Relaxed structures: CaCu12

One point defect at a time was put into CaCu12: Cu vacancy (site 1 of 3); C interstitial. The perfect cell has 26 atoms. Its lattice was held, and the atoms relaxed.

CaCu12 (C2/m), relaxed in r2SCAN:
{"group": "C2/m", "cell": {"a": 9.666, "b": 8.4, "c": 4.784, "beta": 119.66}, "sites": [["Ca", "2a", 0, 0, 0], ["Cu", "4e", 0.25, 0.25, 0], ["Cu", "4f", 0.25, 0.25, 0.5], ["Cu", "4g", 0, 0.3565, 0], ["Cu", "4h", 0, 0.2279, 0.5], ["Cu", "4i", 0.1436, 0.5, 0.644], ["Cu", "4i", 0.2276, 0, 0.7276]]}

CaCu12 (C2/m), relaxed in PBEsol:
{"group": "C2/m", "cell": {"a": 9.618, "b": 8.356, "c": 4.763, "beta": 119.69}, "sites": [["Ca", "2a", 0, 0, 0], ["Cu", "4e", 0.25, 0.25, 0], ["Cu", "4f", 0.25, 0.25, 0.5], ["Cu", "4g", 0, 0.356, 0], ["Cu", "4h", 0, 0.2264, 0.5], ["Cu", "4i", 0.144, 0.5, 0.6444], ["Cu", "4i", 0.2261, 0, 0.7261]]}

CaCu12 (C2/m), relaxed in r2SCAN+D4:
{"group": "C2/m", "cell": {"a": 9.62, "b": 8.359, "c": 4.761, "beta": 119.66}, "sites": [["Ca", "2a", 0, 0, 0], ["Cu", "4e", 0.25, 0.25, 0], ["Cu", "4f", 0.25, 0.25, 0.5], ["Cu", "4g", 0, 0.3564, 0], ["Cu", "4h", 0, 0.2266, 0.5], ["Cu", "4i", 0.1436, 0.5, 0.643], ["Cu", "4i", 0.2264, 0, 0.7264]]}

A neutral Cu vacancy (site 1 of 3) in CaCu12 (C2/m), 26-atom cell, relaxed in r2SCAN:
25
Lattice="-4.1999 -4.1999 2.3918 -4.1999 4.1999 -2.3918 4.1999 -4.1999 -7.1754" pbc="T T T"
Ca -0.021 -0.015 -9.547
Cu 2.054 -2.097 -8.36
Cu -2.139 -2.135 -8.287
Cu 1.193 -4.212 -7.126
Cu -0.075 -1.953 -7.099
Cu -1.937 -0.063 -7.122
Cu 2.1 -2.1 -5.979
Cu -4.125 -2.247 -4.86
Cu -0.035 -5.396 -4.811
Cu -2.263 -4.137 -4.837
Cu 0.035 -3.004 -4.756
Cu -2.984 0.02 -4.775
Cu -2.061 -2.065 -3.672
Cu -6.254 -2.103 -3.599
Cu -2.1 2.1 -3.588
Ca -4.179 -4.185 -2.412
Cu -1.193 -4.188 -2.441
Cu 0.007 -1.906 -2.405
Cu -4.176 -1.21 -2.43
Cu -1.92 0 -2.391
Cu -4.224 1.21 -2.353
Cu -2.1 -2.1 -1.196
Cu -2.28 -4.2 -0.001
Cu -4.207 -2.294 0.013
Cu -5.416 -0.02 -0.009

A neutral Cu vacancy (site 1 of 3) in CaCu12 (C2/m), 26-atom cell, relaxed in PBEsol:
25
Lattice="-4.1778 -4.1778 2.3816 -4.1778 4.1778 -2.3816 4.1778 -4.1778 -7.1448" pbc="T T T"
Cu 2.043 -2.086 -8.324
Cu -2.13 -2.127 -8.246
Cu 1.192 -4.191 -7.095
Ca 4.155 -4.194 -7.128
Cu -0.074 -1.928 -7.066
Cu -1.913 -0.062 -7.089
Cu 2.089 -2.089 -5.954
Cu -0.032 -5.371 -4.785
Cu -2.265 -4.116 -4.819
Cu -4.103 -2.25 -4.842
Cu -2.966 0.017 -4.759
Cu 0.032 -2.985 -4.741
Cu -2.047 -2.051 -3.662
Cu -6.22 -2.091 -3.584
Cu -2.089 2.089 -3.572
Ca -4.155 -4.161 -2.399
Cu -1.192 -4.165 -2.431
Cu 0.008 -1.886 -2.395
Cu -4.153 -1.207 -2.421
Cu -1.9 0 -2.381
Cu -4.203 1.207 -2.342
Cu -2.089 -2.089 -1.191
Cu -2.278 -4.178 -0.001
Cu -4.186 -2.292 0.014
Cu -5.389 -0.017 -0.004

A neutral Cu vacancy (site 1 of 3) in CaCu12 (C2/m), 26-atom cell, relaxed in r2SCAN+D4:
25
Lattice="-4.1795 -4.1795 2.3803 -4.1795 4.1795 -2.3803 4.1795 -4.1795 -7.141" pbc="T T T"
Ca -0.022 -0.015 -9.502
Cu 2.043 -2.087 -8.319
Cu -2.131 -2.126 -8.242
Cu 1.188 -4.192 -7.093
Cu -0.076 -1.93 -7.062
Cu -1.916 -0.062 -7.086
Cu 2.09 -2.09 -5.951
Cu -0.031 -5.372 -4.782
Cu -2.264 -4.117 -4.816
Cu -4.104 -2.249 -4.839
Cu -2.968 0.015 -4.758
Cu 0.031 -2.988 -4.74
Cu -2.049 -2.054 -3.66
Cu -6.223 -2.093 -3.582
Cu -2.09 2.09 -3.57
Ca -4.157 -4.164 -2.399
Cu -1.188 -4.167 -2.428
Cu 0.008 -1.889 -2.395
Cu -4.154 -1.205 -2.421
Cu -1.902 0 -2.38
Cu -4.205 1.205 -2.339
Cu -2.09 -2.09 -1.19
Cu -2.278 -4.179 0
Cu -4.188 -2.29 0.014
Cu -5.391 -0.015 -0.003

A neutral C interstitial in CaCu12 (C2/m), 26-atom cell, relaxed in r2SCAN:
{"group": "C2/m", "cell": {"a": 9.666, "b": 8.4, "c": 9.567, "beta": 119.66}, "sites": [["C", "2a", 0, 0, 0], ["Ca", "4i", 0.0008, 0, 0.7393], ["Cu", "4e", 0.25, 0.25, 0], ["Cu", "4f", 0.25, 0.25, 0.5], ["Cu", "4g", 0, 0.2285, 0], ["Cu", "4h", 0, 0.2324, 0.5], ["Cu", "4i", 0.1415, 0.5, 0.0716], ["Cu", "4i", 0.1437, 0.5, 0.5711], ["Cu", "4i", 0.2289, 0, 0.1149], ["Cu", "4i", 0.2305, 0, 0.6141], ["Cu", "8j", 0.0003, 0.3575, 0.7497], ["Cu", "8j", 0.2471, 0.2472, 0.7486]]}

A neutral C interstitial in CaCu12 (C2/m), 26-atom cell, relaxed in PBEsol:
{"group": "C2/m", "cell": {"a": 9.618, "b": 8.356, "c": 9.526, "beta": 119.69}, "sites": [["C", "2a", 0, 0, 0], ["Ca", "4i", 0.0006, 0, 0.7399], ["Cu", "4e", 0.25, 0.25, 0], ["Cu", "4f", 0.25, 0.25, 0.5], ["Cu", "4g", 0, 0.2287, 0], ["Cu", "4h", 0, 0.2303, 0.5], ["Cu", "4i", 0.1422, 0.5, 0.0725], ["Cu", "4i", 0.144, 0.5, 0.5708], ["Cu", "4i", 0.2281, 0, 0.6131], ["Cu", "4i", 0.2292, 0, 0.115], ["Cu", "8j", 0.0004, 0.357, 0.2509], ["Cu", "8j", 0.2472, 0.2476, 0.7486]]}

A neutral C interstitial in CaCu12 (C2/m), 26-atom cell, relaxed in r2SCAN+D4:
{"group": "C2/m", "cell": {"a": 9.62, "b": 8.359, "c": 9.521, "beta": 119.66}, "sites": [["C", "2c", 0, 0, 0.5], ["Ca", "4i", 0.0006, 0, 0.2394], ["Cu", "4e", 0.25, 0.25, 0], ["Cu", "4f", 0.25, 0.25, 0.5], ["Cu", "4g", 0, 0.2309, 0], ["Cu", "4h", 0, 0.2291, 0.5], ["Cu", "4i", 0.1418, 0.5, 0.5718], ["Cu", "4i", 0.1437, 0.5, 0.0707], ["Cu", "4i", 0.2287, 0, 0.1133], ["Cu", "4i", 0.2295, 0, 0.6153], ["Cu", "8j", 0.0003, 0.3574, 0.7508], ["Cu", "8j", 0.247, 0.2473, 0.2486]]}
